Relaxed structures: LaCu5

In LaCu5, a fraction x of the Cu atoms was replaced by Pt. Every composition used one cell of 6 atoms with 5 of these sites, and the atoms and the lattice relaxed.

LaCu5 (P6/mmm), relaxed in r2SCAN (VASP):
{"group": "P6/mmm", "cell": {"a": 5.145, "c": 4.076}, "sites": [["Cu", "2c", "1/3", "2/3", 0], ["Cu", "3g", 0, 0.5, 0.5], ["La", "1a", 0, 0, 0]]}

LaCu3Pt2 (P6/mmm), relaxed in PBEsol (VASP):
{"group": "P6/mmm", "cell": {"a": 5.194, "c": 4.219}, "sites": [["Cu", "3g", 0, 0.5, 0.5], ["La", "1a", 0, 0, 0], ["Pt", "2c", "1/3", "2/3", 0]]}

LaCu2Pt3 (Cmmm), relaxed in PBEsol (VASP):
{"group": "Cmmm", "cell": {"a": 5.089, "b": 9.293, "c": 4.304}, "sites": [["Cu", "4f", 0.25, 0.25, 0.5], ["La", "2a", 0, 0, 0], ["Pt", "2c", 0, 0.5, 0.5], ["Pt", "4i", 0, 0.3251, 0]]}

LaCuPt4 (Cmmm), relaxed in PBEsol (VASP):
{"group": "Cmmm", "cell": {"a": 5.429, "b": 8.918, "c": 4.361}, "sites": [["Cu", "2c", 0, 0.5, 0.5], ["La", "2a", 0, 0, 0], ["Pt", "4f", 0.25, 0.25, 0.5], ["Pt", "4i", 0, 0.3372, 0]]}

LaPt5 (P6/mmm), relaxed in r2SCAN (VASP):
{"group": "P6/mmm", "cell": {"a": 5.421, "c": 4.406}, "sites": [["La", "1a", 0, 0, 0], ["Pt", "2c", "1/3", "2/3", 0], ["Pt", "3g", 0, 0.5, 0.5]]}
